Relaxed structures: Nb2VSi6

One point defect at a time was put into Nb2VSi6: V-on-Si antisite (next to 2 Nb, 5 Si and 3 V); Nb-on-V antisite; Nb vacancy. The perfect cell has 36 atoms. Its lattice was held, and the atoms relaxed.

A neutral V-on-Si antisite (next to 2 Nb, 5 Si and 3 V) in Nb2VSi6 (C222), 36-atom cell, relaxed in PBEsol:
36
Lattice="-4.6757 0 -6.4866 4.6757 0 -6.4866 -4.6757 -8.1873 0" pbc="T T T"
Si -1.142 -0.629 -11.852
Si -3.513 -7.503 -11.845
Si -3.466 -4.744 -11.842
Si -1.201 -3.466 -11.834
Si -4.653 -6.84 -9.725
V -2.338 -5.591 -9.73
V 0 -4.099 -9.706
Si -2.338 -2.868 -9.73
Si -0.012 -1.292 -9.734
Si -5.819 -7.547 -7.634
Si -1.163 -7.503 -7.615
Si -5.874 -4.713 -7.627
Si -1.21 -4.744 -7.618
Si -3.475 -3.466 -7.626
Si 1.19 -3.454 -7.595
Nb -1.175 -2.04 -7.564
Si -3.533 -0.629 -7.608
Si 1.141 -0.639 -7.602
Nb -3.53 -6.139 -7.507
Nb -5.822 -6.139 -5.466
Nb -1.179 -6.138 -5.405
Si -1.19 -3.454 -5.378
Nb -3.51 -2.036 -5.417
Nb 1.175 -2.04 -5.409
Si -1.141 -0.639 -5.371
Si -3.532 -7.547 -5.339
Si -3.478 -4.713 -5.346
V 0 -4.099 -3.267
V -2.338 -8.178 -3.243
Si -4.699 -6.84 -3.248
Si -2.338 -5.395 -3.243
Si -2.338 -2.783 -3.243
Si 0.012 -1.292 -3.239
V -2.338 -0.001 -3.243
Nb -3.497 -6.138 -1.081
Nb -1.166 -2.036 -1.069

A neutral Nb-on-V antisite in Nb2VSi6 (C222), 36-atom cell, relaxed in PBEsol:
{"group": "F222", "cell": {"a": 9.351, "b": 12.973, "c": 16.375}, "sites": [["Nb", "4c", 0.25, 0.25, 0.25], ["Nb", "16k", 0.125, 0.0828, 0.3749], ["Nb", "16k", 0.1261, 0.0827, 0.8756], ["Si", "8h", 0.25, 0.25, 0.0782], ["Si", "8h", 0.25, 0.25, 0.579], ["Si", "16k", 0.0037, 0.2499, 0.8306], ["Si", "16k", 0.1187, 0.0832, 0.2103], ["Si", "16k", 0.123, 0.0868, 0.7108], ["Si", "16k", 0.1275, 0.0864, 0.039], ["Si", "16k", 0.1275, 0.0863, 0.5389], ["V", "4d", 0.25, 0.25, 0.75], ["V", "8f", 0, 0.2498, 0.5]]}

A neutral Nb vacancy in Nb2VSi6 (C222), 36-atom cell, relaxed in PBEsol:
{"group": "C2", "cell": {"a": 9.351, "b": 12.973, "c": 9.428, "beta": 119.73}, "sites": [["Nb", "2a", 0, 0.9175, 0], ["Nb", "2b", 0, 0.4168, 0.5], ["Nb", "2b", 0, 0.9177, 0.5], ["Nb", "4c", 0.2473, 0.0851, 0.9994], ["Nb", "4c", 0.2487, 0.5812, 0.4952], ["Si", "4c", 0.0783, 0.2575, 0.9245], ["Si", "4c", 0.0786, 0.75, 0.9082], ["Si", "4c", 0.0803, 0.7502, 0.4084], ["Si", "4c", 0.0808, 0.5806, 0.1571], ["Si", "4c", 0.0809, 0.2487, 0.4101], ["Si", "4c", 0.0818, 0.0872, 0.1726], ["Si", "4c", 0.0846, 0.5863, 0.6727], ["Si", "4c", 0.0851, 0.086, 0.6747], ["Si", "4c", 0.1575, 0.4114, 0.3209], ["Si", "4c", 0.1594, 0.4149, 0.8307], ["Si", "4c", 0.1609, 0.9138, 0.3274], ["Si", "4c", 0.1668, 0.9134, 0.8313], ["V", "4c", 0.2485, 0.7487, 0.7495], ["V", "4c", 0.25, 0.7504, 0.2475]]}
